Relaxed structures: SrAg2SbAs

Films of SrAg2SbAs with (100) faces were cut to different thicknesses. Each has the bulk's composition, and bare surfaces. Indices refer to the conventional cell of the ordered crystal (P4/nmm). The in-plane lattice was held at the bulk's, and all atoms relaxed.

SrAg2SbAs (P4/nmm), relaxed in PBEsol:
{"group": "P4/nmm", "origin": 2, "cell": {"a": 4.587, "c": 11.139}, "sites": [["Ag", "2a", 0.25, 0.75, 0], ["Ag", "2c", 0.25, 0.25, 0.3826], ["As", "2b", 0.25, 0.75, 0.5], ["Sb", "2c", 0.25, 0.25, 0.1423], ["Sr", "2c", 0.25, 0.25, 0.7344]]}

The (100) surface of SrAg2SbAs (P4/nmm), 4.6 Å film, relaxed in r2SCAN:
10
Lattice="4.6439 0 0 0 11.2747 0 0 0 15.2935" pbc="T T F"
As 2.322 5.727 6.158
Sb 0 1.773 6.465
Ag 0 4.606 6.557
Sr 0 7.899 6.76
Ag 2.322 0.429 7.03
Ag 0 10.845 8.264
Sr 2.322 3.375 8.534
Ag 2.322 6.669 8.737
Sb 2.322 9.502 8.828
As 0 5.548 9.135

The (100) surface of SrAg2SbAs (P4/nmm), 4.6 Å film, relaxed in PBEsol:
10
Lattice="4.587 0 0 0 11.1388 0 0 0 15.2935" pbc="T T F"
As 2.293 5.659 6.188
Sb 0 1.757 6.449
Ag 0 4.539 6.568
Sr 0 7.816 6.762
Ag 2.293 0.425 7.037
Ag 0 10.714 8.256
Sr 2.293 3.323 8.531
Ag 2.293 6.6 8.725
Sb 2.293 9.381 8.845
As 0 5.48 9.106

The (100) surface of SrAg2SbAs (P4/nmm), 6.9 Å film, relaxed in r2SCAN:
15
Lattice="4.6439 0 0 0 11.2747 0 0 0 17.587" pbc="T T F"
Sb 0 1.618 6.241
As 2.322 5.741 6.286
Ag 0 4.353 6.402
Sr 0 7.987 6.702
Ag 2.322 0.287 6.98
Ag 0 0.3 8.793
Sr 2.322 3.131 8.793
As 0 5.486 8.793
Ag 2.322 6.599 8.793
Sb 2.322 9.445 8.793
Ag 2.322 0.287 10.607
Sr 0 7.987 10.885
Ag 0 4.353 11.184
Sb 0 1.618 11.346
As 2.322 5.741 11.301

The (100) surface of SrAg2SbAs (P4/nmm), 6.9 Å film, relaxed in PBEsol:
15
Lattice="4.587 0 0 0 11.1388 0 0 0 17.587" pbc="T T F"
Sb 0 1.6 6.273
As 2.293 5.655 6.325
Ag 0 4.304 6.437
Sr 0 7.902 6.715
Ag 2.293 0.284 6.977
Ag 0 0.226 8.793
Sr 2.293 3.083 8.793
As 0 5.431 8.793
Ag 2.293 6.563 8.793
Sb 2.293 9.359 8.793
Ag 2.293 0.284 10.609
Sr 0 7.902 10.872
Ag 0 4.304 11.15
Sb 0 1.6 11.314
As 2.293 5.655 11.262

The (100) surface of SrAg2SbAs (P4/nmm), 9.2 Å film, relaxed in r2SCAN:
20
Lattice="4.6439 0 0 0 11.2747 0 0 0 19.8805" pbc="T T F"
As 2.322 5.895 6.163
Sb 0 1.775 6.272
Ag 0 4.564 6.382
Sr 0 8.096 6.637
Ag 2.322 0.392 6.877
Ag 0 0.107 8.62
Sr 2.322 3.241 8.607
Ag 2.322 6.879 8.617
Sb 2.322 9.647 8.798
As 0 5.625 8.922
As 2.322 5.65 10.958
Sb 0 1.627 11.083
Ag 0 4.396 11.264
Sr 0 8.033 11.273
Ag 2.322 11.168 11.26
Ag 0 10.883 13.003
Sr 2.322 3.178 13.244
Ag 2.322 6.711 13.498
Sb 2.322 9.5 13.609
As 0 5.38 13.717

The (100) surface of SrAg2SbAs (P4/nmm), 9.2 Å film, relaxed in PBEsol:
20
Lattice="4.587 0 0 0 11.1388 0 0 0 19.8805" pbc="T T F"
Sb 0 1.753 6.289
As 2.293 5.814 6.251
Ag 0 4.501 6.445
Sr 0 8.027 6.691
Ag 2.293 0.376 6.883
Ag 0 0.103 8.612
Sr 2.293 3.182 8.632
Ag 2.293 6.831 8.678
Sb 2.293 9.56 8.837
As 0 5.57 8.904
Sb 0 1.579 11.044
As 2.293 5.569 10.976
Ag 0 4.307 11.202
Sr 0 7.957 11.249
Ag 2.293 11.036 11.268
Ag 0 10.763 12.997
Sr 2.293 3.112 13.189
Ag 2.293 6.638 13.436
As 0 5.325 13.63
Sb 2.293 9.386 13.591

The (100) surface of SrAg2SbAs (P4/nmm), 11.5 Å film, relaxed in r2SCAN:
25
Lattice="4.6439 0 0 0 11.2747 0 0 0 22.174" pbc="T T F"
As 2.322 5.8 6.185
Sb 0 1.705 6.31
Ag 0 4.472 6.402
Sr 0 7.981 6.631
Ag 2.322 0.336 6.841
Ag 0 0.017 8.635
Sr 2.322 3.155 8.637
Ag 2.322 6.775 8.674
Sb 2.322 9.551 8.726
As 0 5.559 8.882
Sb 0 1.477 11.087
Ag 0 4.155 11.087
As 2.322 5.591 11.087
Sr 0 8.224 11.087
Ag 2.322 11.16 11.087
As 0 5.559 13.292
Sb 2.322 9.551 13.448
Ag 0 0.017 13.539
Sr 2.322 3.155 13.537
Ag 2.322 6.775 13.5
Ag 2.322 0.336 15.333
Sr 0 7.981 15.543
Ag 0 4.472 15.772
Sb 0 1.705 15.864
As 2.322 5.8 15.989

The (100) surface of SrAg2SbAs (P4/nmm), 11.5 Å film, relaxed in PBEsol:
25
Lattice="4.587 0 0 0 11.1388 0 0 0 22.174" pbc="T T F"
Sb 0 1.678 6.32
As 2.293 5.702 6.309
Ag 0 4.404 6.484
Sr 0 7.899 6.695
Ag 2.293 0.319 6.848
Ag 0 0.033 8.646
Sr 2.293 3.073 8.678
Ag 2.293 6.737 8.753
Sb 2.293 9.468 8.755
As 0 5.498 8.908
Sb 0 1.438 11.087
Ag 0 4.089 11.087
As 2.293 5.497 11.087
Sr 0 8.177 11.087
Ag 2.293 11.023 11.087
As 0 5.498 13.266
Ag 2.293 6.737 13.421
Sb 2.293 9.468 13.419
Ag 0 0.033 13.527
Sr 2.293 3.073 13.496
Ag 2.293 0.319 15.326
Sr 0 7.899 15.479
Ag 0 4.404 15.69
Sb 0 1.678 15.853
As 2.293 5.702 15.865
